Relaxed structures: KHF2

A uniaxial stress strained KHF2 along [110]. Positive strain is tensile. The atoms and the rest of the lattice relaxed, so that the only stress is the imposed one.

KHF2 (I4/mcm), -1.5% uniaxial strain along [110], relaxed in PBEsol (VASP):
{"group": "Fmmm", "cell": {"a": 6.77, "b": 7.831, "c": 7.973}, "sites": [["F", "8h", 0, 0.1463, 0.5], ["F", "8i", 0, 0, 0.144], ["H", "4a", 0, 0, 0], ["H", "4b", 0, 0, 0.5], ["K", "8f", 0.25, 0.25, 0.25]]}

KHF2 (I4/mcm), -1.5% uniaxial strain along [110], relaxed in LDA (CP2K):
{"group": "Fmmm", "cell": {"a": 6.587, "b": 7.613, "c": 7.751}, "sites": [["F", "8h", 0, 0.1498, 0.5], ["F", "8i", 0, 0, 0.1475], ["H", "4a", 0, 0, 0], ["H", "4b", 0, 0, 0.5], ["K", "8f", 0.25, 0.25, 0.25]]}

KHF2 (I4/mcm), -0.75% uniaxial strain along [110], relaxed in PBEsol (VASP):
{"group": "Fmmm", "cell": {"a": 6.756, "b": 7.891, "c": 7.962}, "sites": [["F", "8h", 0, 0.1453, 0.5], ["F", "8i", 0, 0, 0.1442], ["H", "4a", 0, 0, 0], ["H", "4b", 0, 0, 0.5], ["K", "8f", 0.25, 0.25, 0.25]]}

KHF2 (I4/mcm), -0.75% uniaxial strain along [110], relaxed in LDA (CP2K):
{"group": "Fmmm", "cell": {"a": 6.57, "b": 7.671, "c": 7.74}, "sites": [["F", "8h", 0, 0.1488, 0.5], ["F", "8i", 0, 0, 0.1477], ["H", "4a", 0, 0, 0], ["H", "4b", 0, 0, 0.5], ["K", "8f", 0.25, 0.25, 0.25]]}

KHF2 (I4/mcm), +0.75% uniaxial strain along [110], relaxed in PBEsol (VASP):
{"group": "Fmmm", "cell": {"a": 6.731, "b": 7.939, "c": 8.01}, "sites": [["F", "8h", 0, 0.1445, 0], ["F", "8i", 0, 0, 0.3566], ["H", "4a", 0, 0, 0], ["H", "4b", 0, 0, 0.5], ["K", "8f", 0.25, 0.25, 0.25]]}

KHF2 (I4/mcm), +0.75% uniaxial strain along [110], relaxed in LDA (CP2K):
{"group": "Fmmm", "cell": {"a": 6.538, "b": 7.718, "c": 7.787}, "sites": [["F", "8h", 0, 0.1481, 0], ["F", "8i", 0, 0, 0.3531], ["H", "4a", 0, 0, 0], ["H", "4b", 0, 0, 0.5], ["K", "8f", 0.25, 0.25, 0.25]]}

KHF2 (I4/mcm), +1.5% uniaxial strain along [110], relaxed in PBEsol (VASP):
{"group": "Fmmm", "cell": {"a": 6.719, "b": 7.928, "c": 8.07}, "sites": [["F", "8h", 0, 0.1447, 0], ["F", "8i", 0, 0, 0.3576], ["H", "4a", 0, 0, 0], ["H", "4b", 0, 0, 0.5], ["K", "8f", 0.25, 0.25, 0.25]]}

KHF2 (I4/mcm), +1.5% uniaxial strain along [110], relaxed in LDA (CP2K):
{"group": "Fmmm", "cell": {"a": 6.521, "b": 7.706, "c": 7.845}, "sites": [["F", "8h", 0, 0.1482, 0], ["F", "8i", 0, 0, 0.3541], ["H", "4a", 0, 0, 0], ["H", "4b", 0, 0, 0.5], ["K", "8f", 0.25, 0.25, 0.25]]}

KHF2 (I4/mcm), +1.5% uniaxial strain along [110], other dimensions held, relaxed in PBEsol (VASP):
{"group": "Fmmm", "cell": {"a": 6.743, "b": 7.95, "c": 8.07}, "sites": [["F", "8h", 0, 0.1444, 0], ["F", "8i", 0, 0, 0.3576], ["H", "4a", 0, 0, 0], ["H", "4b", 0, 0, 0.5], ["K", "8f", 0.25, 0.25, 0.25]]}

KHF2 (I4/mcm), +1.5% uniaxial strain along [110], other dimensions held, relaxed in LDA (CP2K):
{"group": "Fmmm", "cell": {"a": 6.554, "b": 7.729, "c": 7.845}, "sites": [["F", "8h", 0, 0.1479, 0], ["F", "8i", 0, 0, 0.3541], ["H", "4a", 0, 0, 0], ["H", "4b", 0, 0, 0.5], ["K", "8f", 0.25, 0.25, 0.25]]}
